Relaxed structures: InGaAl4N6

In InGaAl4N6, every Al atom was replaced by B, Sc or Y. Each began in the structure of InGaAl4N6, and the atoms and the lattice relaxed within its symmetry.

InGaAl4N6 (Cm), relaxed in r2SCAN (our DFT code):
{"group": "Cm", "cell": {"a": 11.705, "b": 3.18, "c": 7.57, "beta": 104.84}, "sites": [["Al", "2a", 0.0523, 0, 0.6063], ["Al", "2a", 0.2799, 0.5, 0.5513], ["Al", "2a", 0.3904, 0, 0.2845], ["Al", "2a", 0.4473, 0, 0.8816], ["Ga", "2a", 0.1067, 0, 0.2297], ["In", "2a", 0.2247, 0.5, 0.9434], ["N", "2a", 0.0074, 0.5, 0.1453], ["N", "2a", 0.0608, 0.5, 0.7445], ["N", "2a", 0.1835, 0, 0.4951], ["N", "2a", 0.2406, 0, 0.127], ["N", "2a", 0.3608, 0.5, 0.8039], ["N", "2a", 0.4055, 0.5, 0.4275]]}

InGaAl4N6 (Cm), relaxed in vdW-DF3-opt2 (Quantum ESPRESSO):
{"group": "Cm", "cell": {"a": 11.77, "b": 3.194, "c": 7.607, "beta": 104.94}, "sites": [["Al", "2a", 0.0526, 0, 0.6064], ["Al", "2a", 0.2799, 0.5, 0.5512], ["Al", "2a", 0.3904, 0, 0.2845], ["Al", "2a", 0.4474, 0, 0.882], ["Ga", "2a", 0.1067, 0, 0.2293], ["In", "2a", 0.225, 0.5, 0.943], ["N", "2a", 0.0069, 0.5, 0.1453], ["N", "2a", 0.0609, 0.5, 0.7448], ["N", "2a", 0.1836, 0, 0.4954], ["N", "2a", 0.2405, 0, 0.1263], ["N", "2a", 0.3608, 0.5, 0.804], ["N", "2a", 0.4054, 0.5, 0.4277]]}

InGaB4N6 (Cm), unstable to distortion according to a learned potential, relaxed in PBEsol (our DFT code):
{"group": "Cm", "cell": {"a": 12.167, "b": 2.645, "c": 9.402, "beta": 129.37}, "sites": [["B", "2a", 0.1127, 0.5, 0.6136], ["B", "2a", 0.1207, 0.5, 0.1761], ["B", "2a", 0.2617, 0, 0.4753], ["B", "2a", 0.4409, 0.5, 0.3234], ["Ga", "2a", 0.3992, 0.5, 0.8259], ["In", "2a", 0.2079, 0, 0.9638], ["N", "2a", 0.0468, 0.5, 0.9743], ["N", "2a", 0.0551, 0, 0.5215], ["N", "2a", 0.1617, 0, 0.2714], ["N", "2a", 0.234, 0.5, 0.8111], ["N", "2a", 0.3091, 0.5, 0.5691], ["N", "2a", 0.3903, 0, 0.2346]]}

InGaSc4N6 (Cm), relaxed in r2SCAN (our DFT code):
{"group": "Cm", "cell": {"a": 11.195, "b": 3.615, "c": 7.898, "beta": 91.8}, "sites": [["Ga", "2a", 0.0752, 0, 0.2659], ["In", "2a", 0.1993, 0.5, 0.9716], ["N", "2a", 0.0395, 0.5, 0.1494], ["N", "2a", 0.0953, 0.5, 0.7362], ["N", "2a", 0.1964, 0, 0.4526], ["N", "2a", 0.2732, 0, 0.065], ["N", "2a", 0.3806, 0.5, 0.7847], ["N", "2a", 0.42, 0.5, 0.4081], ["Sc", "2a", 0.0338, 0, 0.6289], ["Sc", "2a", 0.2562, 0.5, 0.5747], ["Sc", "2a", 0.3632, 0, 0.2939], ["Sc", "2a", 0.4273, 0, 0.9091]]}

InGaSc4N6 (Cm), relaxed in PBEsol (our DFT code):
{"group": "Cm", "cell": {"a": 11.011, "b": 3.624, "c": 7.843, "beta": 90.42}, "sites": [["Ga", "2a", 0.0915, 0, 0.2515], ["In", "2a", 0.2017, 0.5, 0.9633], ["N", "2a", 0.0384, 0.5, 0.1463], ["N", "2a", 0.0891, 0.5, 0.7358], ["N", "2a", 0.1968, 0, 0.4573], ["N", "2a", 0.2627, 0, 0.0786], ["N", "2a", 0.3762, 0.5, 0.7904], ["N", "2a", 0.4178, 0.5, 0.4117], ["Sc", "2a", 0.033, 0, 0.6245], ["Sc", "2a", 0.2561, 0.5, 0.5732], ["Sc", "2a", 0.3694, 0, 0.2972], ["Sc", "2a", 0.4273, 0, 0.9102]]}

InGaY4N6 (Cm), relaxed in PBEsol (our DFT code):
{"group": "Cm", "cell": {"a": 11.833, "b": 3.78, "c": 8.365, "beta": 91.82}, "sites": [["Ga", "2a", 0.1187, 0, 0.231], ["In", "2a", 0.2024, 0.5, 0.9592], ["N", "2a", 0.0497, 0.5, 0.1491], ["N", "2a", 0.087, 0.5, 0.7492], ["N", "2a", 0.1866, 0, 0.4469], ["N", "2a", 0.2536, 0, 0.0785], ["N", "2a", 0.3692, 0.5, 0.797], ["N", "2a", 0.4039, 0.5, 0.4237], ["Y", "2a", 0.0293, 0, 0.6226], ["Y", "2a", 0.2507, 0.5, 0.5708], ["Y", "2a", 0.3801, 0, 0.296], ["Y", "2a", 0.4289, 0, 0.916]]}

InGaY4N6 (Cm), relaxed in vdW-DF3-opt2 (Quantum ESPRESSO):
{"group": "Cm", "cell": {"a": 11.909, "b": 3.796, "c": 8.41, "beta": 92.01}, "sites": [["Ga", "2a", 0.1185, 0, 0.2313], ["In", "2a", 0.2028, 0.5, 0.959], ["N", "2a", 0.0489, 0.5, 0.149], ["N", "2a", 0.0872, 0.5, 0.749], ["N", "2a", 0.1864, 0, 0.4476], ["N", "2a", 0.2538, 0, 0.0783], ["N", "2a", 0.3695, 0.5, 0.7969], ["N", "2a", 0.4036, 0.5, 0.4239], ["Y", "2a", 0.0293, 0, 0.6225], ["Y", "2a", 0.2508, 0.5, 0.571], ["Y", "2a", 0.3799, 0, 0.2959], ["Y", "2a", 0.4293, 0, 0.9157]]}
